Relaxed structures: La2FeAlO6

One point defect at a time was put into La2FeAlO6: O vacancy; Fe-on-Al antisite; La-on-Fe antisite. The perfect cell has 40 atoms. Its lattice was held, and the atoms relaxed.

La2FeAlO6 (R-3), spin-polarized, not the ground state, relaxed in r2SCAN:
{"group": "R-3", "cell": {"a": 5.488, "c": 13.284}, "sites": [["Al", "3a", 0, 0, 0], ["Fe", "3b", 0, 0, 0.5], ["La", "6c", 0, 0, 0.2496], ["O", "18f", 0.01, 0.4499, 0.7482]]}

A neutral O vacancy in La2FeAlO6 (R-3), 40-atom cell, spin-polarized, not the ground state, relaxed in r2SCAN:
39
Lattice="0 -6.3375 -4.428 -5.4884 3.1687 -4.428 5.4884 3.1687 -4.428" pbc="T T T"
Al -0.001 0.015 -10.42
O 1.506 -0.483 -9.38
O -1.143 -1.035 -9.268
O -0.351 1.512 -9.331
Fe 2.744 -1.589 -8.211
Fe -2.735 -1.545 -8.196
Fe -0.003 3.156 -8.231
La 0.026 0.004 -7.168
O 4 -2.701 -7.075
O -4.331 -2.071 -7.097
O 3.046 0.076 -7.075
O 1.258 2.098 -7.069
O -1.629 2.535 -7.103
O 0.314 4.812 -7.092
O 1.166 -2.089 -7.049
O -1.531 -2.423 -6.887
Al 0.005 -3.144 -5.986
Al 2.738 1.613 -5.992
Al -2.775 1.668 -5.91
O -1.294 0.792 -5.213
O -3.909 0.449 -5.081
O 1.561 -3.79 -5.036
La 2.701 -1.559 -4.986
La -0.021 3.127 -4.953
O -1.154 -4.242 -4.944
O 1.573 0.557 -4.92
O 4.217 1.121 -4.909
O 2.381 3.1 -4.881
La -2.678 -1.578 -4.798
O -0.162 -1.755 -4.736
O -2.93 2.973 -4.716
Fe -0.011 -0.013 -3.79
La 2.7 1.582 -2.763
O 0.161 1.765 -2.823
La -0.014 -3.142 -2.621
O 1.292 -1.007 -2.561
O -1.592 -0.494 -2.626
La -2.727 1.651 -2.559
La 0.023 0.006 -0.401

A neutral O vacancy in La2FeAlO6 (R-3), 40-atom cell, spin-polarized, not the ground state, relaxed in PBEsol:
39
Lattice="0 -6.3175 -4.3975 -5.4711 3.1588 -4.3975 5.4711 3.1588 -4.3975" pbc="T T T"
Al -0.003 0.014 -10.352
O 1.523 -0.452 -9.314
O -0.381 1.511 -9.274
O -1.119 -1.043 -9.19
Fe 2.737 -1.583 -8.154
Fe -0.005 3.147 -8.173
Fe -2.725 -1.547 -8.149
O -4.343 -2.062 -7.074
La 0.01 0.002 -7.149
O -1.624 2.548 -7.053
O 3.964 -2.716 -7.028
O 1.159 -2.058 -6.997
O 3.059 0.073 -7.023
O 1.24 2.08 -7.035
O 0.334 4.794 -7.037
O -1.54 -2.386 -6.805
Al 2.729 1.61 -5.953
Al 0.006 -3.135 -5.946
Al -2.764 1.65 -5.874
O -1.28 0.751 -5.206
O 1.579 -3.804 -5.04
La 2.679 -1.564 -4.97
O -3.909 0.432 -5.047
O -1.139 -4.251 -4.911
O 1.567 0.546 -4.882
O 4.213 1.134 -4.863
La -0.041 3.106 -4.937
La -2.648 -1.562 -4.763
O 2.346 3.095 -4.85
O -0.138 -1.777 -4.664
O -2.884 2.94 -4.639
Fe -0.014 -0.007 -3.762
La 2.67 1.573 -2.758
O 0.143 1.79 -2.84
La -0.004 -3.127 -2.593
O -1.592 -0.476 -2.616
O 1.267 -0.955 -2.503
La -2.708 1.659 -2.515
La 0.049 0.003 -0.374

A neutral Fe-on-Al antisite in La2FeAlO6 (R-3), 40-atom cell, spin-polarized, not the ground state, relaxed in r2SCAN:
{"group": "R-3", "cell": {"a": 10.977, "c": 13.284}, "sites": [["Al", "9d", 0, 0.5, 0.5], ["Fe", "3a", 0, 0, 0], ["Fe", "3b", 0, 0, 0.5], ["Fe", "9e", 0, 0.5, 0], ["La", "6c", 0, 0, 0.2526], ["La", "18f", 0.0062, 0.5023, 0.7504], ["O", "18f", 0.0013, 0.7222, 0.2411], ["O", "18f", 0.0107, 0.7843, 0.7465], ["O", "18f", 0.045, 0.8786, 0.4154], ["O", "18f", 0.0664, 0.1721, 0.9154]]}

A neutral Fe-on-Al antisite in La2FeAlO6 (R-3), 40-atom cell, spin-polarized, not the ground state, relaxed in PBEsol:
{"group": "R-3", "cell": {"a": 10.942, "c": 13.192}, "sites": [["Al", "9d", 0, 0.5, 0.5], ["Fe", "3a", 0, 0, 0], ["Fe", "3b", 0, 0, 0.5], ["Fe", "9e", 0, 0.5, 0], ["La", "6c", 0, 0, 0.2471], ["La", "18f", 0.0045, 0.5039, 0.2516], ["O", "18f", 0.0001, 0.7784, 0.7572], ["O", "18f", 0.0124, 0.284, 0.7446], ["O", "18f", 0.0489, 0.1703, 0.9141], ["O", "18f", 0.064, 0.8998, 0.4185]]}

A neutral La-on-Fe antisite in La2FeAlO6 (R-3), 40-atom cell, spin-polarized, not the ground state, relaxed in r2SCAN:
{"group": "R-3", "cell": {"a": 10.977, "c": 13.284}, "sites": [["Al", "3b", 0, 0, 0.5], ["Al", "9d", 0, 0.5, 0.5], ["Fe", "9e", 0, 0.5, 0], ["La", "3a", 0, 0, 0], ["La", "6c", 0, 0, 0.2525], ["La", "18f", 0.0149, 0.5112, 0.2509], ["O", "18f", 0.0088, 0.221, 0.2367], ["O", "18f", 0.0166, 0.2873, 0.7366], ["O", "18f", 0.0433, 0.189, 0.9079], ["O", "18f", 0.0696, 0.9082, 0.4192]]}

A neutral La-on-Fe antisite in La2FeAlO6 (R-3), 40-atom cell, spin-polarized, not the ground state, relaxed in PBEsol:
{"group": "R-3", "cell": {"a": 10.942, "c": 13.192}, "sites": [["Al", "3b", 0, 0, 0.5], ["Al", "9d", 0, 0.5, 0.5], ["Fe", "9e", 0, 0.5, 0], ["La", "3a", 0, 0, 0], ["La", "6c", 0, 0, 0.2526], ["La", "18f", 0.0159, 0.5127, 0.2512], ["O", "18f", 0.0095, 0.2199, 0.2358], ["O", "18f", 0.0172, 0.2881, 0.7359], ["O", "18f", 0.0411, 0.1892, 0.909], ["O", "18f", 0.0695, 0.908, 0.4189]]}
